Relaxed structures: HgMg3S2Se2

Films of HgMg3S2Se2 with (11-20) faces were cut to different thicknesses. Each has the bulk's composition, and bare surfaces. Indices refer to the conventional cell of the ordered crystal (P3m1). The in-plane lattice was held at the bulk's, and all atoms relaxed.

HgMg3S2Se2 (P3m1), relaxed in r2SCAN (VASP):
{"group": "P3m1", "cell": {"a": 4.155, "c": 13.499}, "sites": [["Hg", "1a", 0, 0, 0.4928], ["Mg", "1a", 0, 0, 0.0092], ["Mg", "1b", "1/3", "2/3", 0.2441], ["Mg", "1c", "2/3", "1/3", 0.7535], ["S", "1a", 0, 0, 0.1905], ["S", "1b", "1/3", "2/3", 0.4255], ["Se", "1a", 0, 0, 0.6904], ["Se", "1c", "2/3", "1/3", 0.944]]}

The (11-20) surface of HgMg3S2Se2 (P3m1), 4.1 Å film, relaxed in r2SCAN (VASP):
16
Lattice="13.4996 0 0 0 7.1966 0 0 0 15.0736" pbc="T T F"
Se 4.252 3.373 6.22
Se 1.205 6.971 6.502
S 8.421 6.972 6.475
S 11.44 3.374 6.769
Mg 2.848 1.574 7.537
Mg 9.806 1.575 7.537
Mg 13.033 1.574 7.537
Hg 6.367 3.373 7.464
Mg 2.848 5.172 7.536
Mg 9.806 5.173 7.537
Mg 13.033 5.173 7.537
Hg 6.367 6.972 7.61
S 11.44 6.972 8.305
Se 1.205 3.373 8.571
S 8.421 3.374 8.598
Se 4.252 6.971 8.853

The (11-20) surface of HgMg3S2Se2 (P3m1), 4.1 Å film, relaxed in PBEsol (VASP):
16
Lattice="13.4445 0 0 0 7.183 0 0 0 15.0736" pbc="T T F"
Se 4.243 3.368 6.202
Se 1.206 6.959 6.488
S 8.376 6.958 6.464
S 11.388 3.367 6.767
Mg 2.849 1.572 7.536
Mg 9.754 1.571 7.536
Mg 12.983 1.571 7.537
Hg 6.341 3.367 7.461
Mg 2.849 5.164 7.537
Mg 9.754 5.162 7.537
Mg 12.983 5.163 7.536
Hg 6.341 6.959 7.613
S 11.388 6.958 8.307
Se 1.206 3.367 8.585
S 8.376 3.366 8.61
Se 4.243 6.96 8.872

The (11-20) surface of HgMg3S2Se2 (P3m1), 6.2 Å film, relaxed in r2SCAN (VASP):
24
Lattice="13.4996 0 0 0 7.1966 0 0 0 17.1472" pbc="T T F"
S 7.825 1.033 6.343
Se 4.1 3.483 6.307
Se 0.818 6.18 6.357
S 10.967 3.693 6.522
Hg 6.584 3.126 6.812
Mg 13.289 3.955 6.787
Mg 3.233 5.773 6.832
Mg 10.094 1.533 6.885
Mg 0.027 0.03 8.574
Se 4.352 0.023 8.574
S 11.018 0.02 8.574
Mg 3.421 2.436 8.574
Se 0.842 2.481 8.574
S 7.748 4.655 8.574
Mg 10.203 4.802 8.574
Hg 7.19 7.161 8.574
Mg 10.094 1.533 10.262
Hg 6.584 3.126 10.335
Mg 3.233 5.773 10.316
Mg 13.289 3.955 10.36
S 10.967 3.693 10.625
S 7.825 1.033 10.804
Se 4.1 3.483 10.84
Se 0.818 6.18 10.791

The (11-20) surface of HgMg3S2Se2 (P3m1), 6.2 Å film, relaxed in PBEsol (VASP):
24
Lattice="13.4445 0 0 0 7.183 0 0 0 17.1472" pbc="T T F"
Se 4.097 3.44 6.289
Se 0.813 6.178 6.335
S 7.767 1.038 6.353
S 10.905 3.706 6.507
Mg 13.232 3.952 6.801
Mg 3.22 5.725 6.847
Mg 10.038 1.543 6.903
Hg 6.569 3.14 6.854
Mg 0.045 0.011 8.574
Se 4.356 0.003 8.574
S 10.98 0.02 8.574
Mg 3.437 2.426 8.574
Se 0.853 2.468 8.574
S 7.703 4.672 8.574
Mg 10.168 4.797 8.574
Hg 7.148 7.173 8.574
Mg 10.038 1.543 10.245
Hg 6.569 3.14 10.293
Mg 13.232 3.952 10.346
Mg 3.22 5.725 10.301
S 10.905 3.706 10.64
S 7.767 1.038 10.794
Se 0.813 6.178 10.812
Se 4.097 3.44 10.859

The (11-20) surface of HgMg3S2Se2 (P3m1), 8.3 Å film, relaxed in r2SCAN (VASP):
32
Lattice="13.4996 0 0 0 7.1966 0 0 0 19.2208" pbc="T T F"
S 7.787 1.226 6.257
Se 4.184 3.46 6.254
Se 0.789 6.103 6.308
S 10.952 3.669 6.544
Mg 13.263 3.913 6.886
Mg 3.149 5.634 6.943
Mg 10.002 1.573 7.069
Hg 6.629 3.323 7.064
Hg 6.942 7.066 8.132
Mg 13.478 0.02 8.444
Mg 3.44 2.355 8.422
Mg 10.219 4.859 8.5
Se 0.859 2.432 8.619
Se 4.27 7.133 8.63
S 11.004 0.034 8.65
S 7.779 4.773 8.751
S 7.779 1.175 10.47
Se 4.27 3.534 10.591
S 11.004 3.632 10.571
Se 0.859 6.03 10.601
Mg 10.219 1.261 10.721
Mg 13.478 3.618 10.777
Mg 3.44 5.954 10.798
Hg 6.942 3.468 11.089
Mg 10.002 5.171 12.152
Hg 6.629 6.921 12.157
Mg 13.263 0.315 12.335
Mg 3.149 2.035 12.278
S 10.952 0.07 12.677
Se 0.789 2.505 12.913
S 7.787 4.825 12.964
Se 4.184 7.058 12.967

The (11-20) surface of HgMg3S2Se2 (P3m1), 8.3 Å film, relaxed in PBEsol (VASP):
32
Lattice="13.4445 0 0 0 7.183 0 0 0 19.2208" pbc="T T F"
Se 4.168 3.442 6.219
S 7.74 1.198 6.303
Se 0.793 6.103 6.29
S 10.896 3.678 6.514
Mg 13.205 3.919 6.908
Mg 3.135 5.594 6.997
Mg 9.948 1.596 7.119
Hg 6.589 3.29 7.05
Hg 6.927 7.099 8.245
Mg 13.431 0.015 8.437
Mg 3.441 2.343 8.395
Mg 10.177 4.856 8.481
Se 0.866 2.426 8.63
S 10.96 0.036 8.678
S 7.732 4.756 8.716
Se 4.27 7.114 8.664
S 7.732 1.164 10.505
S 10.96 3.628 10.543
Se 4.27 3.523 10.557
Se 0.866 6.018 10.591
Mg 10.177 1.265 10.74
Mg 13.431 3.607 10.783
Mg 3.441 5.934 10.826
Hg 6.927 3.507 10.976
Mg 9.948 5.188 12.102
Mg 3.135 2.002 12.224
Hg 6.589 6.881 12.17
Mg 13.205 0.328 12.313
S 10.896 0.086 12.707
Se 0.793 2.511 12.93
S 7.74 4.79 12.918
Se 4.168 7.033 13.002

The (11-20) surface of HgMg3S2Se2 (P3m1), 10.4 Å film, relaxed in r2SCAN (VASP):
40
Lattice="13.4996 0 0 0 7.1966 0 0 0 21.2945" pbc="T T F"
Se 4.106 3.47 6.248
S 7.796 1.105 6.32
Se 0.777 6.135 6.312
S 10.932 3.677 6.585
Mg 13.249 3.936 6.834
Hg 6.574 3.197 6.876
Mg 3.161 5.695 6.871
Mg 10.015 1.558 7.049
Hg 7.013 7.19 8.442
Mg 13.475 0.011 8.483
Se 0.828 2.431 8.549
Mg 3.398 2.4 8.464
Se 4.282 7.194 8.547
S 11.002 0.002 8.631
S 7.755 4.737 8.552
Mg 10.207 4.82 8.589
S 7.798 1.154 10.647
Mg 10.259 1.222 10.647
Se 4.173 3.566 10.647
Hg 6.841 3.563 10.647
S 10.98 3.617 10.647
Mg 13.443 3.623 10.647
Se 0.82 6.043 10.647
Mg 3.414 6.025 10.647
S 11.002 0.002 12.664
Se 0.828 2.431 12.745
S 7.755 4.737 12.743
Mg 10.207 4.82 12.705
Se 4.282 7.194 12.748
Mg 13.475 0.011 12.812
Mg 3.398 2.4 12.831
Hg 7.013 7.19 12.853
Mg 10.015 1.558 14.246
Hg 6.574 3.197 14.418
Mg 3.161 5.695 14.423
Mg 13.249 3.936 14.461
S 10.932 3.677 14.71
S 7.796 1.105 14.975
Se 4.106 3.47 15.047
Se 0.777 6.135 14.983

The (11-20) surface of HgMg3S2Se2 (P3m1), 10.4 Å film, relaxed in PBEsol (VASP):
40
Lattice="13.4445 0 0 0 7.183 0 0 0 21.2945" pbc="T T F"
Se 4.102 3.435 6.229
S 7.736 1.114 6.346
Se 0.772 6.135 6.287
S 10.862 3.694 6.571
Hg 6.547 3.206 6.925
Mg 13.183 3.942 6.852
Mg 3.14 5.646 6.903
Mg 9.952 1.579 7.085
Hg 6.989 0.002 8.459
Mg 13.433 0.002 8.476
Se 0.834 2.425 8.549
Mg 3.406 2.387 8.458
Se 4.286 7.166 8.549
S 10.961 0.002 8.634
S 7.707 4.741 8.571
Mg 10.164 4.816 8.594
S 7.756 1.154 10.647
Mg 10.224 1.217 10.647
Se 4.175 3.544 10.647
Hg 6.827 3.549 10.647
S 10.93 3.609 10.647
Mg 13.393 3.609 10.647
Se 0.824 6.028 10.647
Mg 3.417 6.003 10.647
S 10.961 0.002 12.66
Se 0.834 2.425 12.746
S 7.707 4.741 12.724
Mg 10.164 4.816 12.701
Se 4.286 7.166 12.745
Hg 6.989 0.002 12.835
Mg 13.433 0.002 12.818
Mg 3.406 2.387 12.836
Mg 9.952 1.579 14.209
Hg 6.547 3.206 14.369
Mg 13.183 3.942 14.442
Mg 3.14 5.646 14.391
S 10.862 3.694 14.724
S 7.736 1.114 14.948
Se 0.772 6.135 15.007
Se 4.102 3.435 15.065
